Relaxed structures: Zn4SSeTe2

In Zn4SSeTe2, one Se atom in 6 (site 2 of 2) was replaced by Cl, Br or I. All runs used one cell of 48 atoms, in which the atoms and the lattice relaxed.

Zn4SSeTe2 (R3m), relaxed in r2SCAN:
{"group": "R3m", "cell": {"a": 4.125, "c": 80.669}, "sites": [["S", "3a", 0, 0, 0.1562], ["S", "3a", 0, 0, 0.5264], ["Se", "3a", 0, 0, 0.4113], ["Se", "3a", 0, 0, 0.7844], ["Te", "3a", 0, 0, 0.0352], ["Te", "3a", 0, 0, 0.2786], ["Te", "3a", 0, 0, 0.6569], ["Te", "3a", 0, 0, 0.9004], ["Zn", "3a", 0, 0, 0.0027], ["Zn", "3a", 0, 0, 0.1272], ["Zn", "3a", 0, 0, 0.2461], ["Zn", "3a", 0, 0, 0.381], ["Zn", "3a", 0, 0, 0.4974], ["Zn", "3a", 0, 0, 0.6244], ["Zn", "3a", 0, 0, 0.754], ["Zn", "3a", 0, 0, 0.8676]]}

Zn4SSeTe2 (R3m), relaxed in PBEsol:
{"group": "R3m", "cell": {"a": 4.094, "c": 80.162}, "sites": [["S", "3a", 0, 0, 0.4735], ["S", "3a", 0, 0, 0.8437], ["Se", "3a", 0, 0, 0.2155], ["Se", "3a", 0, 0, 0.5887], ["Te", "3a", 0, 0, 0.0997], ["Te", "3a", 0, 0, 0.3431], ["Te", "3a", 0, 0, 0.7214], ["Te", "3a", 0, 0, 0.9649], ["Zn", "3a", 0, 0, 0.1324], ["Zn", "3a", 0, 0, 0.246], ["Zn", "3a", 0, 0, 0.3756], ["Zn", "3a", 0, 0, 0.5026], ["Zn", "3a", 0, 0, 0.619], ["Zn", "3a", 0, 0, 0.7539], ["Zn", "3a", 0, 0, 0.8727], ["Zn", "3a", 0, 0, 0.9973]]}

Zn4SSeTe2 (R3m), relaxed in HSE06:
{"group": "R3m", "cell": {"a": 4.147, "c": 81.17}, "sites": [["S", "3a", 0, 0, 0.1562], ["S", "3a", 0, 0, 0.5265], ["Se", "3a", 0, 0, 0.4112], ["Se", "3a", 0, 0, 0.7844], ["Te", "3a", 0, 0, 0.0352], ["Te", "3a", 0, 0, 0.2786], ["Te", "3a", 0, 0, 0.6569], ["Te", "3a", 0, 0, 0.9004], ["Zn", "3a", 0, 0, 0.0027], ["Zn", "3a", 0, 0, 0.1273], ["Zn", "3a", 0, 0, 0.2461], ["Zn", "3a", 0, 0, 0.3809], ["Zn", "3a", 0, 0, 0.4975], ["Zn", "3a", 0, 0, 0.6244], ["Zn", "3a", 0, 0, 0.754], ["Zn", "3a", 0, 0, 0.8677]]}

Cl substituting for Se (site 2 of 2) in Zn4SSeTe2 (R3m), 1 in 6, relaxed in r2SCAN:
48
Lattice="-6.2244 -3.5937 0.0003 0.0001 -7.1876 0.0001 2.0738 1.1973 26.8977" pbc="T T T"
Te -4.152 -4.791 0.788
Te 0.002 -4.791 0.789
Te -2.076 -1.201 0.788
Zn -4.151 -4.792 3.435
Zn 0 -4.792 3.435
Zn -2.076 -1.199 3.434
Te -2.076 -5.99 4.409
Te -4.15 -2.396 4.41
Te -0.001 -2.396 4.41
Zn -2.075 -5.99 7.052
Zn -4.15 -2.396 7.054
Zn 0 -2.396 7.054
Te -4.15 -7.188 8.027
Te -2.075 -3.594 8.027
Te -0.001 0 8.027
Zn -4.149 -7.187 10.691
Zn -2.074 -3.594 10.691
Zn 0 0 10.691
S -4.15 -4.792 11.299
S 0 -4.792 11.3
S -2.075 -1.198 11.298
Zn -4.149 -4.792 13.631
Zn 0 -4.792 13.633
Zn -2.075 -1.198 13.631
S -2.076 -5.991 14.274
S -4.148 -2.397 14.274
S 0 -2.394 14.274
Zn -2.09 -5.998 16.591
Zn -4.135 -2.405 16.591
Zn 0 -2.379 16.591
Se -4.167 -7.197 17.383
Se 0 -7.168 17.383
Se -2.058 -3.604 17.383
Zn -4.019 -7.112 19.799
Zn -2.202 -3.521 19.801
Zn 0 -0.147 19.801
Se -4.15 -4.791 20.639
Se -2.075 -1.198 20.638
Cl -0.004 -4.794 20.68
Zn -4.151 -4.792 23.079
Zn -0.002 -4.793 23.145
Zn -2.076 -1.199 23.079
Te -2.083 -5.994 24.062
Te -4.144 -2.4 24.062
Te -0.001 -2.389 24.062
Zn -4.155 -9.582 26.711
Zn -2.073 -5.989 26.711
Zn -0.002 -2.401 26.711

Cl substituting for Se (site 2 of 2) in Zn4SSeTe2 (R3m), 1 in 6, relaxed in PBEsol:
48
Lattice="-6.1761 -3.5657 0.0002 0.0006 -7.1325 0.0001 2.058 1.1882 26.7149" pbc="T T T"
Te -4.121 -4.753 0.788
Te 0.003 -4.754 0.789
Te -2.059 -1.192 0.788
Zn -4.118 -4.754 3.411
Zn 0.001 -4.755 3.411
Zn -2.059 -1.19 3.411
Te -2.059 -5.944 4.384
Te -4.118 -2.377 4.387
Te 0 -2.378 4.387
Zn -2.059 -5.944 7.005
Zn -4.117 -2.377 7.007
Zn 0 -2.377 7.007
Te -4.117 -7.132 7.979
Te -2.059 -3.567 7.979
Te -0.001 0 7.979
Zn -4.117 -7.132 10.624
Zn -2.058 -3.566 10.624
Zn 0 0 10.624
S -4.118 -4.755 11.218
S 0 -4.755 11.22
S -2.059 -1.189 11.218
Zn -4.117 -4.755 13.543
Zn 0 -4.755 13.546
Zn -2.059 -1.189 13.543
S -2.06 -5.945 14.169
S -4.116 -2.378 14.169
S 0 -2.375 14.169
Zn -2.075 -5.953 16.475
Zn -4.101 -2.386 16.475
Zn 0 -2.359 16.475
Se -4.135 -7.143 17.258
Se 0 -7.112 17.258
Se -2.041 -3.577 17.258
Zn -4.005 -7.068 19.666
Zn -2.175 -3.499 19.665
Zn 0 -0.134 19.665
Se -4.117 -4.755 20.497
Cl 0.004 -4.753 20.527
Se -2.059 -1.188 20.497
Zn -4.118 -4.755 22.921
Zn -2.06 -1.189 22.921
Zn 0 -4.755 22.976
Te -2.066 -5.948 23.903
Te -4.112 -2.381 23.903
Te -0.001 -2.371 23.903
Zn -4.122 -9.507 26.528
Zn -2.055 -5.941 26.528
Zn -0.001 -2.383 26.528

Cl substituting for Se (site 2 of 2) in Zn4SSeTe2 (R3m), 1 in 6, relaxed in HSE06:
48
Lattice="-6.2607 -3.6146 0 0 -7.2292 0 2.087 1.2049 27.0781" pbc="T T T"
Te -4.177 -4.819 0.799
Te 0.001 -4.819 0.799
Te -2.088 -1.208 0.799
Zn -4.175 -4.82 3.461
Zn 0 -4.82 3.461
Zn -2.088 -1.206 3.461
Te -2.088 -6.025 4.437
Te -4.175 -2.41 4.438
Te -0.001 -2.41 4.438
Zn -2.087 -6.024 7.096
Zn -4.174 -2.41 7.097
Zn 0 -2.41 7.097
Te -4.174 -7.229 8.072
Te -2.087 -3.615 8.072
Te 0 0 8.072
Zn -4.173 -7.229 10.75
Zn -2.086 -3.614 10.75
Zn 0.001 0.001 10.75
S -4.173 -4.819 11.365
S 0.001 -4.819 11.366
S -2.086 -1.204 11.365
Zn -4.173 -4.819 13.714
Zn 0.001 -4.819 13.716
Zn -2.086 -1.204 13.714
S -2.087 -6.024 14.364
S -4.172 -2.41 14.364
S 0.001 -2.408 14.364
Zn -2.101 -6.032 16.694
Zn -4.158 -2.418 16.694
Zn 0.001 -2.392 16.694
Se -4.188 -7.238 17.5
Se 0.001 -7.211 17.5
Se -2.071 -3.623 17.5
Zn -4.03 -7.146 19.926
Zn -2.231 -3.531 19.926
Zn 0.001 -0.166 19.926
Se -4.173 -4.819 20.789
Cl -0.001 -4.82 20.846
Se -2.087 -1.205 20.789
Zn -4.175 -4.82 23.247
Zn -2.088 -1.205 23.247
Zn -0.001 -4.82 23.311
Te -2.094 -6.029 24.236
Te -4.168 -2.414 24.236
Te -0.001 -2.403 24.236
Zn -4.178 -9.638 26.901
Zn -2.085 -6.023 26.9
Zn -0.001 -2.414 26.901

Br substituting for Se (site 2 of 2) in Zn4SSeTe2 (R3m), 1 in 6, relaxed in r2SCAN:
48
Lattice="-6.2337 -3.599 0.0002 0.0003 -7.1985 0.0001 2.0773 1.1993 26.9551" pbc="T T T"
Te -2.078 -8.395 0.81
Te -4.153 -4.8 0.81
Te -0.002 -4.8 0.81
Zn -2.078 -8.397 3.461
Zn -4.155 -4.799 3.461
Zn -0.001 -4.8 3.461
Te -2.078 -5.999 4.431
Te -4.156 -2.4 4.429
Te 0 -2.4 4.428
Zn -2.078 -5.999 7.079
Zn -4.156 -2.399 7.077
Zn 0 -2.4 7.077
Te -4.156 -7.199 8.044
Te -2.078 -3.599 8.044
Te 0 0 8.044
Zn -4.156 -7.199 10.713
Zn -2.078 -3.599 10.713
Zn 0 0 10.713
S -4.156 -4.799 11.312
S 0 -4.799 11.312
S -2.078 -1.2 11.312
Zn -4.156 -4.799 13.648
Zn 0 -4.799 13.648
Zn -2.078 -1.2 13.647
S -2.078 -5.999 14.283
S -4.156 -2.399 14.283
S 0 -2.4 14.283
Zn -2.092 -6.007 16.594
Zn -4.142 -2.408 16.594
Zn 0 -2.384 16.594
Se -4.166 -7.204 17.392
Se 0 -7.188 17.391
Se -2.069 -3.605 17.391
Zn -3.973 -7.093 19.796
Zn -2.261 -3.494 19.796
Zn 0 -0.211 19.796
Se -4.156 -4.799 20.685
Br 0 -4.799 20.7
Se -2.078 -1.2 20.685
Zn -4.156 -4.799 23.133
Zn -2.078 -1.2 23.133
Zn 0 -4.799 23.308
Te -2.101 -6.012 24.142
Te -4.134 -2.412 24.142
Te -0.001 -2.374 24.142
Zn -2.082 -6.001 26.797
Zn -4.153 -2.402 26.798
Zn 0 -2.396 26.797

Br substituting for Se (site 2 of 2) in Zn4SSeTe2 (R3m), 1 in 6, relaxed in PBEsol:
48
Lattice="-6.1858 -3.5714 0.0003 0.0003 -7.1432 0.0002 2.0609 1.1898 26.766" pbc="T T T"
Te -2.062 -8.331 0.81
Te -4.122 -4.763 0.81
Te -0.002 -4.763 0.81
Zn -2.062 -8.333 3.437
Zn -4.123 -4.763 3.437
Zn -0.001 -4.763 3.437
Te -2.062 -5.953 4.406
Te -4.124 -2.381 4.404
Te 0 -2.381 4.404
Zn -2.062 -5.953 7.03
Zn -4.124 -2.381 7.028
Zn 0 -2.381 7.028
Te -4.124 -7.143 7.995
Te -2.062 -3.571 7.995
Te 0 0 7.995
Zn -4.124 -7.143 10.644
Zn -2.062 -3.572 10.644
Zn 0 0 10.644
S -4.124 -4.762 11.23
S 0 -4.762 11.231
S -2.062 -1.191 11.23
Zn -4.124 -4.762 13.558
Zn 0 -4.762 13.559
Zn -2.062 -1.191 13.558
S -2.062 -5.953 14.174
S -4.124 -2.381 14.174
S 0 -2.381 14.174
Zn -2.077 -5.962 16.476
Zn -4.11 -2.39 16.476
Zn 0 -2.364 16.475
Se -4.136 -7.15 17.261
Se 0 -7.13 17.261
Se -2.051 -3.579 17.261
Zn -3.957 -7.047 19.657
Zn -2.23 -3.476 19.656
Zn -0.001 -0.193 19.656
Se -4.125 -4.762 20.538
Br -0.001 -4.763 20.547
Se -2.063 -1.191 20.538
Zn -4.125 -4.763 22.969
Zn -2.063 -1.191 22.969
Zn -0.001 -4.763 23.131
Te -2.086 -5.966 23.977
Te -4.102 -2.395 23.977
Te -0.001 -2.355 23.977
Zn -2.066 -5.955 26.607
Zn -4.123 -2.383 26.607
Zn -0.001 -2.379 26.607

Br substituting for Se (site 2 of 2) in Zn4SSeTe2 (R3m), 1 in 6, relaxed in HSE06:
48
Lattice="-6.269 -3.6194 -0.0002 0.0001 -7.239 -0.0001 2.0902 1.2068 27.1312" pbc="T T T"
Te -2.09 -8.442 0.819
Te -4.176 -4.828 0.819
Te -0.003 -4.828 0.819
Zn -2.09 -8.444 3.486
Zn -4.178 -4.826 3.486
Zn -0.001 -4.826 3.486
Te -2.09 -6.032 4.458
Te -4.179 -2.413 4.455
Te 0 -2.413 4.455
Zn -2.09 -6.032 7.121
Zn -4.179 -2.413 7.119
Zn 0 -2.413 7.119
Te -4.18 -7.239 8.089
Te -2.09 -3.619 8.089
Te 0 0 8.089
Zn -4.18 -7.239 10.771
Zn -2.089 -3.619 10.771
Zn 0 0 10.771
S -4.179 -4.826 11.378
S 0 -4.826 11.379
S -2.09 -1.206 11.378
Zn -4.179 -4.826 13.73
Zn 0 -4.826 13.731
Zn -2.089 -1.206 13.73
S -2.089 -6.032 14.373
S -4.18 -2.413 14.373
S 0 -2.413 14.373
Zn -2.103 -6.04 16.697
Zn -4.165 -2.421 16.697
Zn 0 -2.397 16.697
Se -4.187 -7.243 17.508
Se 0 -7.229 17.508
Se -2.081 -3.624 17.508
Zn -3.988 -7.129 19.923
Zn -2.279 -3.509 19.924
Zn 0.001 -0.219 19.924
Se -4.179 -4.826 20.83
Se -2.089 -1.206 20.83
Br 0.001 -4.826 20.855
Zn -4.179 -4.826 23.293
Zn -2.089 -1.206 23.293
Zn 0 -4.826 23.47
Te -2.112 -6.045 24.31
Te -4.156 -2.426 24.31
Te 0 -2.387 24.31
Zn -2.093 -6.034 26.98
Zn -4.175 -2.415 26.981
Zn 0.001 -2.408 26.981

I substituting for Se (site 2 of 2) in Zn4SSeTe2 (R3m), 1 in 6, relaxed in r2SCAN:
48
Lattice="-6.2494 -3.6081 0.0003 0.0001 -7.2164 0.0001 2.0823 1.2022 27.0153" pbc="T T T"
Te -2.083 -8.411 0.837
Te -4.159 -4.815 0.837
Te -0.007 -4.815 0.836
Zn -2.083 -8.417 3.495
Zn -4.165 -4.812 3.495
Zn -0.002 -4.812 3.495
Te 0 -2.406 4.45
Te -2.083 -6.014 4.456
Te -4.166 -2.405 4.45
Zn -2.083 -6.014 7.111
Zn -4.167 -2.405 7.107
Zn 0 -2.406 7.107
Te -4.167 -7.217 8.064
Te -2.083 -3.607 8.064
Te 0.001 -0.001 8.064
Zn -4.167 -7.217 10.74
Zn -2.083 -3.608 10.74
Zn 0 0 10.74
S -4.166 -4.811 11.325
S 0 -4.811 11.324
S -2.083 -1.203 11.325
Zn -4.167 -4.811 13.662
Zn 0 -4.811 13.661
Zn -2.084 -1.203 13.662
S -4.17 -9.62 14.291
S -2.081 -6.012 14.291
S 0 -2.409 14.291
Zn -2.095 -6.021 16.6
Zn -4.156 -2.412 16.6
Zn -0.001 -2.393 16.6
Se -4.166 -7.216 17.389
Se -2.085 -3.608 17.388
Se -0.001 -0.002 17.388
Zn -3.899 -7.062 19.768
Zn -2.352 -3.454 19.768
Zn -0.001 -0.31 19.768
Se -4.167 -4.811 20.731
I -0.001 -4.811 20.725
Se -2.084 -1.203 20.731
Zn -4.167 -4.811 23.197
Zn -2.084 -1.203 23.197
Zn -0.001 -4.811 23.486
Te -2.122 -6.036 24.232
Te -4.129 -2.428 24.232
Te -0.001 -2.361 24.232
Zn -2.094 -6.02 26.895
Zn -4.157 -2.412 26.895
Zn -0.001 -2.394 26.895

I substituting for Se (site 2 of 2) in Zn4SSeTe2 (R3m), 1 in 6, relaxed in PBEsol:
48
Lattice="-6.2001 -3.5796 0.0004 0.0001 -7.1594 0.0002 2.0653 1.1924 26.8316" pbc="T T T"
Te -2.067 -8.345 0.836
Te -4.127 -4.777 0.836
Te -0.008 -4.777 0.836
Zn -2.067 -8.351 3.469
Zn -4.132 -4.774 3.469
Zn -0.002 -4.774 3.469
Te -2.067 -5.966 4.432
Te -4.134 -2.387 4.425
Te -0.001 -2.387 4.425
Zn -2.067 -5.966 7.061
Zn -4.134 -2.386 7.056
Zn 0 -2.387 7.056
Te -4.134 -7.16 8.014
Te -2.067 -3.579 8.014
Te 0.001 -0.001 8.014
Zn -4.133 -7.159 10.669
Zn -2.066 -3.579 10.669
Zn 0.001 0 10.669
S -4.133 -4.773 11.243
S 0 -4.773 11.242
S -2.066 -1.193 11.243
Zn -4.133 -4.773 13.571
Zn 0 -4.773 13.57
Zn -2.067 -1.193 13.571
S -4.136 -9.544 14.188
S -2.064 -5.965 14.188
S 0 -2.389 14.187
Zn -2.079 -5.974 16.488
Zn -4.122 -2.394 16.488
Zn -0.001 -2.373 16.488
Se -4.136 -7.161 17.265
Se -0.001 -7.158 17.265
Se -2.065 -3.581 17.265
Zn -3.886 -7.017 19.639
Zn -2.317 -3.437 19.638
Zn -0.001 -0.288 19.638
Se -4.135 -4.774 20.591
I -0.001 -4.774 20.584
Se -2.068 -1.194 20.591
Zn -4.135 -4.774 23.037
Zn -2.069 -1.194 23.037
Zn -0.002 -4.774 23.315
Te -2.109 -5.99 24.072
Te -4.095 -2.411 24.072
Te -0.002 -2.341 24.072
Zn -2.079 -5.973 26.709
Zn -4.125 -2.393 26.709
Zn -0.002 -2.376 26.709

I substituting for Se (site 2 of 2) in Zn4SSeTe2 (R3m), 1 in 6, relaxed in HSE06:
48
Lattice="-6.2836 -3.6278 -0.0002 0.0003 -7.2561 -0.0001 2.0952 1.2097 27.1959" pbc="T T T"
Te -2.094 -8.456 0.843
Te -4.181 -4.841 0.843
Te -0.007 -4.841 0.843
Zn -2.094 -8.463 3.517
Zn -4.187 -4.838 3.517
Zn -0.001 -4.838 3.517
Te -2.094 -6.046 4.481
Te -4.189 -2.418 4.475
Te 0 -2.419 4.475
Zn -4.189 -2.418 7.147
Zn 0 -2.419 7.147
Zn -2.094 -6.047 7.151
Te -4.19 -7.256 8.108
Te -2.095 -3.627 8.108
Te 0.001 -0.001 8.108
Zn -4.19 -7.256 10.797
Zn -2.094 -3.628 10.797
Zn 0 0 10.797
S -4.189 -4.837 11.396
S 0 -4.838 11.396
S -2.095 -1.209 11.396
Zn -4.189 -4.837 13.749
Zn 0 -4.837 13.748
Zn -2.095 -1.209 13.749
S -4.192 -9.673 14.386
S -2.092 -6.045 14.386
S 0 -2.422 14.386
Zn -2.106 -6.053 16.709
Zn -4.177 -2.425 16.709
Zn 0 -2.405 16.709
Se -4.187 -7.255 17.512
Se -2.096 -3.627 17.513
Se 0 -0.002 17.513
Zn -3.919 -7.1 19.906
Zn -2.362 -3.473 19.907
Zn 0.001 -0.309 19.907
Se -4.188 -4.837 20.876
I 0.001 -4.837 20.879
Se -2.094 -1.209 20.877
Zn -4.188 -4.837 23.358
Zn -2.093 -1.209 23.358
Zn 0.001 -4.837 23.654
Te -2.133 -6.069 24.401
Te -4.149 -2.441 24.401
Te 0.001 -2.373 24.401
Zn -2.104 -6.052 27.079
Zn -4.177 -2.424 27.079
Zn 0.001 -2.405 27.079
